Relaxed structures: CaGa4

One point defect at a time was put into CaGa4: Ga vacancy (site 1 of 2); Ga vacancy (site 2 of 2). The perfect cell has 25 atoms. Its lattice was held, and the atoms relaxed.

CaGa4 (P-1), relaxed in r2SCAN:
{"group": "P-1", "cell": {"a": 4.323, "b": 4.323, "c": 6.07, "alpha": 69.83, "beta": 69.83, "gamma": 89.39}, "sites": [["Ca", "1a", 0, 0, 0], ["Ga", "2i", 0.2306, 0.7693, 0.5002], ["Ga", "2i", 0.4055, 0.4058, 0.2311]]}

CaGa4 (P-1), relaxed in PBEsol:
{"group": "P-1", "cell": {"a": 4.302, "b": 4.302, "c": 6.058, "alpha": 69.77, "beta": 69.77, "gamma": 89.54}, "sites": [["Ca", "1a", 0, 0, 0], ["Ga", "2i", 0.2334, 0.7671, 0.4999], ["Ga", "2i", 0.4034, 0.4039, 0.2305]]}

A neutral Ga vacancy (site 1 of 2) in CaGa4 (P-1), 25-atom cell, relaxed in r2SCAN:
24
Lattice="6.0617 3.0404 -5.2569 2.989 -6.0808 -5.2832 -3.1565 6.0808 -5.3357" pbc="T T T"
Ga 4.496 1.608 -13.225
Ga 4.405 4.488 -13.203
Ca 5.974 0.006 -10.574
Ca 2.891 3.039 -10.596
Ga -0.22 3.01 -9.403
Ga 5.939 -3.048 -9.321
Ga 2.81 -0.06 -9.347
Ga 5.924 3.078 -9.346
Ga 2.914 6.136 -9.339
Ga 4.474 1.449 -7.965
Ga 1.422 4.485 -7.977
Ga 4.395 -1.462 -7.944
Ga 1.425 1.517 -7.945
Ga 4.466 4.734 -7.922
Ga 0.022 -0.051 -6.554
Ga 2.965 -2.989 -6.541
Ga 6.067 -0.002 -6.476
Ga 3.055 3.04 -6.523
Ga -0.004 6.078 -6.531
Ca 3.006 0 -5.268
Ca -0.091 3.037 -5.299
Ga 1.488 -1.456 -2.642
Ga 1.493 1.457 -2.605
Ca 0.002 0.012 -0.013

A neutral Ga vacancy (site 1 of 2) in CaGa4 (P-1), 25-atom cell, relaxed in PBEsol:
24
Lattice="6.0376 3.0298 -5.2531 2.9835 -6.0596 -5.272 -3.1248 6.0596 -5.3097" pbc="T T T"
Ga 4.467 1.582 -13.177
Ga 4.468 4.467 -13.137
Ca 2.898 3.033 -10.564
Ca 5.934 -0.021 -10.509
Ga -0.163 3.023 -9.384
Ga 5.919 3.037 -9.36
Ga 5.944 -3.031 -9.296
Ga 2.709 -0.187 -9.281
Ga 3.05 6.233 -9.291
Ga 4.44 1.421 -7.969
Ga 1.448 4.553 -7.969
Ga 4.419 -1.468 -7.908
Ga 1.434 1.522 -7.936
Ga 4.466 4.662 -7.921
Ga 0.163 -0.187 -6.576
Ga 2.828 -2.86 -6.548
Ga 6.055 -0.011 -6.453
Ga 3.024 3.029 -6.512
Ga -0.043 6.08 -6.48
Ca -0.055 2.991 -5.333
Ca 6.012 3.073 -5.307
Ca 3.036 0.024 -5.208
Ga 1.485 -1.461 -2.638
Ga 1.433 1.5 -2.588

A neutral Ga vacancy (site 2 of 2) in CaGa4 (P-1), 25-atom cell, relaxed in r2SCAN:
24
Lattice="6.0617 3.0404 -5.2569 2.989 -6.0808 -5.2832 -3.1565 6.0808 -5.3357" pbc="T T T"
Ga 4.529 1.699 -13.085
Ga 4.549 4.373 -13.071
Ca 5.991 -0.035 -10.577
Ca 2.866 3.029 -10.581
Ga 5.971 3.037 -9.696
Ga -0.222 3.003 -9.369
Ga 5.976 -3.046 -9.316
Ga 2.823 0.011 -9.326
Ga 2.863 6.116 -9.337
Ga 4.549 1.514 -7.997
Ga 1.396 4.49 -7.956
Ga 4.536 4.561 -7.998
Ga 4.496 -1.445 -7.935
Ga 1.254 -1.43 -7.784
Ga 1.253 1.426 -7.779
Ga 2.979 -3.005 -6.53
Ga 6.158 -0.023 -6.494
Ga 3.001 2.984 -6.531
Ga -0.027 6.128 -6.54
Ca 3.011 0.013 -5.302
Ca 6.047 3.041 -5.321
Ca -0.098 3.073 -5.302
Ga 1.44 -1.407 -2.707
Ga 1.439 1.415 -2.701

A neutral Ga vacancy (site 2 of 2) in CaGa4 (P-1), 25-atom cell, relaxed in PBEsol:
24
Lattice="6.0376 3.0298 -5.2531 2.9835 -6.0596 -5.272 -3.1248 6.0596 -5.3097" pbc="T T T"
Ga 4.544 1.687 -12.966
Ga 4.565 4.367 -12.951
Ca 5.973 -0.09 -10.535
Ca 2.82 3.024 -10.541
Ga 5.97 3.03 -9.956
Ga 6.016 -3.047 -9.275
Ga 2.826 0.023 -9.282
Ga -0.184 2.966 -9.315
Ga 2.907 6.121 -9.288
Ga 4.564 1.571 -8.05
Ga 4.559 4.493 -8.046
Ga 4.48 -1.469 -7.91
Ga 1.408 4.498 -7.921
Ga 1.257 -1.393 -7.673
Ga 1.259 1.39 -7.669
Ga 2.956 -3.038 -6.512
Ga 6.097 0.012 -6.486
Ga 3.01 2.983 -6.511
Ga -0.077 6.1 -6.52
Ca 3.071 0.006 -5.264
Ca 6.028 3.03 -5.285
Ca -0.083 3.12 -5.267
Ga 1.396 -1.397 -2.773
Ga 1.403 1.399 -2.767
